Relaxed structures: MgMn3Te4

In MgMn3Te4, every Te atom was replaced by S or Se. Each began in the structure of MgMn3Te4, and the atoms and the lattice relaxed within its symmetry.

MgMn3Te4 (P-4m2), spin-polarized, relaxed in LDA (CP2K):
{"group": "P-4m2", "cell": {"a": 4.375, "c": 12.367}, "sites": [["Mg", "1a", 0, 0, 0], ["Mn", "1d", 0, 0, 0.5], ["Mn", "2f", 0.5, 0.5, 0.2574], ["Te", "2g", 0, 0.5, 0.1368], ["Te", "2g", 0, 0.5, 0.6213]]}

MgMn3S4 (P-4m2), spin-polarized, relaxed in LDA (CP2K):
{"group": "P-4m2", "cell": {"a": 3.812, "c": 10.792}, "sites": [["Mg", "1a", 0, 0, 0], ["Mn", "1d", 0, 0, 0.5], ["Mn", "2f", 0.5, 0.5, 0.2602], ["S", "2g", 0, 0.5, 0.1385], ["S", "2g", 0, 0.5, 0.6199]]}

MgMn3Se4 (P-4m2), spin-polarized, relaxed in LDA (CP2K):
{"group": "P-4m2", "cell": {"a": 4.04, "c": 11.431}, "sites": [["Mg", "1a", 0, 0, 0], ["Mn", "1d", 0, 0, 0.5], ["Mn", "2f", 0.5, 0.5, 0.2574], ["Se", "2g", 0, 0.5, 0.1358], ["Se", "2g", 0, 0.5, 0.6213]]}
